Computed properties of Na2Li2PtO4 (C2/m)

This crystal was built from K2Li2PtO4 (C2/m) by replacing K by Na.

Structure relaxed by r2SCAN in our DFT code. Also run on that structure: the hybrid HSE06 (our DFT code). Relaxed separately: PBEsol (our DFT code).

Computing times, on virtual CPUs of a shared AMD EPYC server
Method | k-points | One run
r2SCAN (our DFT code) | 8×5×8 | 63 s on 1 CPU
PBEsol (our DFT code) | 8×5×8 | 41 s on 1 CPU
mBEEF (VASP) | 8×5×8 | not given
HSE06 (our DFT code) | 5×3×5 | 48 s on 1 CPU
HISS (our DFT code) | 5×3×5 | 55 s on 1 CPU
One run is the wall time to compute the 9-atom cell from scratch, at fixed geometry with those k-points, plus any analysis of its bands, orbitals and charges, which differs between methods.

An atom moved by 0.8 Å as the cell relaxed, so its bonds may not be those that it was built with. The cell's proportions changed by 93% as it relaxed. Spin-orbit coupling is left out of the properties listed below, though the crystal holds Pt.

data_Na2Li2PtO4
_symmetry_space_group_name_H-M 'C2/m'
_symmetry_Int_Tables_number 12
_cell_length_a 10.519
_cell_length_b 3.161
_cell_length_c 7.735
_cell_angle_alpha 90
_cell_angle_beta 128.45
_cell_angle_gamma 90
loop_
_atom_site_label
_atom_site_fract_x
_atom_site_fract_y
_atom_site_fract_z
Li1 0.3387 0 0.6249
O1 0.2237 0 0.3098
O2 0.4378 0 0.1048
Na1 0.169 0 0.7836
Pt1 0 0 0

Na has 5 O at 2.30 to 2.39 Å; Pt has 6 O at 2.06 to 2.07 Å.

Band gap (eV): r2SCAN gives 1.95, HSE06 gives 3.31, PBEsol gives 1.54
Formation energy (eV/atom): r2SCAN gives −1.525, PBEsol gives −1.411
Volume per atom (Å³): r2SCAN gives 11.19, PBEsol gives 11.24
Mean static permittivity: r2SCAN gives 7.6, PBEsol gives 8.1
Bulk modulus (GPa): PBEsol gives 69
Harmonic-mean electron mass (m_e): r2SCAN gives 2.042, PBEsol gives 1.970

In r2SCAN the gap is indirect; the valence edge is mainly O p and Pt d; the conduction edge is mainly Pt d and O p. The hybrid HISS in our DFT code disagrees on the band gap, giving 4.25 eV.

At 0 K, r2SCAN finds no imaginary vibration at the zone centre.